CdZn3Se2Te2 (P3m1)

The starting structure is that of ZnTe (P6_3mc), with 1/2 of the Te replaced by Se and 1/4 of the Zn replaced by Cd in one ordered arrangement.

How was it computed?
Quantum ESPRESSO relaxed the cell in LDA, with GBRV 1.5 ultrasoft LDA pseudopotentials, cutoffs of 45 Ry for the orbitals and 360 Ry for the density, and Gaussian smearing of 0.02 eV. That geometry also served for the hybrid B3LYP (PySCF). A copy was also relaxed with the machine-learned potential PET-OMat-S+D3(BJ).

Computing times, on virtual CPUs of a shared server
Method | k-points | One run
LDA (Quantum ESPRESSO) | 7×7×2 | 2 min on 4 CPUs
r2SCAN (GPAW) | 7×7×2 | not given
B3LYP (PySCF) | 4×4×1 | not given
PET-OMat-S+D3(BJ) | n/a | under 1 s on 1 CPU
One run is the wall time to compute the 8-atom cell from scratch, at fixed geometry with those k-points, plus any analysis of its bands, orbitals and charges, which differs between methods.

Spin-orbit coupling is left out of the properties listed below, though the crystal holds Te.

Where are the atoms?
data_CdZn3Se2Te2
_symmetry_space_group_name_H-M 'P3m1'
_symmetry_Int_Tables_number 156
_cell_length_a 4.14
_cell_length_b 4.14
_cell_length_c 13.808
_cell_angle_alpha 90
_cell_angle_beta 90
_cell_angle_gamma 120
loop_
_atom_site_label
_atom_site_fract_x
_atom_site_fract_y
_atom_site_fract_z
Zn1 0 0 0.983
Zn2 0 0 0.5008
Zn3 0.3333 0.6667 0.7582
Se1 0.3333 0.6667 0.4504
Se2 0.3333 0.6667 0.933
Cd1 0.3333 0.6667 0.2637
Te1 0 0 0.1713
Te2 0 0 0.6896

What does the calculation predict?
Property | Method and value
Band gap (eV) | LDA gives 0.00, B3LYP gives 1.15
Formation energy (eV/atom) | LDA gives −0.436, PET-OMat-S+D3(BJ) gives −0.448
Volume per atom (Å³) | LDA gives 25.62, PET-OMat-S+D3(BJ) gives 26.91
Bulk modulus (GPa) | PET-OMat-S+D3(BJ) gives 50

It has no band gap in LDA. r2SCAN in the program GPAW disagrees on the formation energy, giving −0.634 eV/atom.

What is known of its stability?
At 0 K, LDA in the program VASP finds no imaginary vibration at the zone centre, though PET-OMat-S+D3(BJ) finds a vibration that is very soft or unstable.